Relaxed structures: FeTeSe

One point defect at a time was put into FeTeSe: Fe vacancy; Se vacancy. The perfect cell has 24 atoms. Its lattice was held, and the atoms relaxed.

A neutral Fe vacancy in FeTeSe (Pmn21), 24-atom cell, spin-polarized, relaxed in PBE (GPAW):
23
Lattice="0 5.0217 6.0281 0 -5.0217 6.0281 7.5177 -5.0217 0" pbc="T T T"
Te 0 -0.153 2.215
Fe 1.86 -3.689 2.991
Fe 5.598 -3.707 3.019
Se 0 -2.378 3.775
Se 3.736 -2.358 3.842
Se 0 2.681 3.822
Te 1.891 -4.864 5.22
Te 5.661 -4.844 5.22
Te 1.857 0.177 5.22
Te 5.626 0.158 5.22
Fe 3.811 -6.35 6.026
Fe 3.707 -1.329 6.026
Fe 0 3.717 6.011
Se 5.628 -2.64 6.827
Se 1.89 2.381 6.827
Se 5.539 -7.746 6.901
Se 1.979 -2.724 6.901
Te 3.784 -5.176 8.243
Te 3.734 -0.155 8.243
Te 0 -0.143 8.169
Fe 1.92 -3.707 9.047
Fe 5.658 -3.689 9.019
Se 3.781 -2.358 9.87
